Relaxed structures: InGaSe2

The amount of Pb in strained InGaSe2 was varied, by putting it in place of one Ga atom in cells of 28 and 16 atoms. In each cell the atoms and the lattice normal to the strained plane relaxed.

Pb substituting for Ga in InGaSe2 (R3m), under +2% of biaxial strain in the (0001) plane (on the ordered crystal's own axes), 14.3% Pb, spin-polarized, relaxed in PBE+D3(BJ) (GPAW):
{"group": "R3", "cell": {"a": 10.507, "c": 24.328}, "sites": [["Ga", "9b", 0.0374, 0.8043, 0.8403], ["Ga", "9b", 0.143, 0.4315, 0.1734], ["In", "3a", 0, 0, 0.291], ["In", "9b", 0.0454, 0.8068, 0.9482], ["In", "9b", 0.1414, 0.4283, 0.2812], ["Pb", "3a", 0, 0, 0.1682], ["Se", "3a", 0, 0, 0.4623], ["Se", "3a", 0, 0, 0.6684], ["Se", "9b", 0.0512, 0.8045, 0.3388], ["Se", "9b", 0.0552, 0.7844, 0.1223], ["Se", "9b", 0.1379, 0.4332, 0.4621], ["Se", "9b", 0.1418, 0.4304, 0.669]]}

Pb substituting for Ga in InGaSe2 (R3m), under +2% of biaxial strain in the (0001) plane (on the ordered crystal's own axes), 25% Pb, relaxed in PBE+D3(BJ) (GPAW):
{"group": "R3m", "cell": {"a": 7.943, "c": 24.483}, "sites": [["Ga", "9b", 0.0085, 0.5043, 0.6131], ["In", "3a", 0, 0, 0.49], ["In", "9b", 0.0059, 0.503, 0.5056], ["Pb", "3a", 0, 0, 0.6129], ["Se", "3a", 0, 0, 0.1218], ["Se", "3a", 0, 0, 0.3212], ["Se", "9b", 0.1747, 0.3493, 0.4457], ["Se", "9b", 0.1813, 0.3627, 0.6639]]}
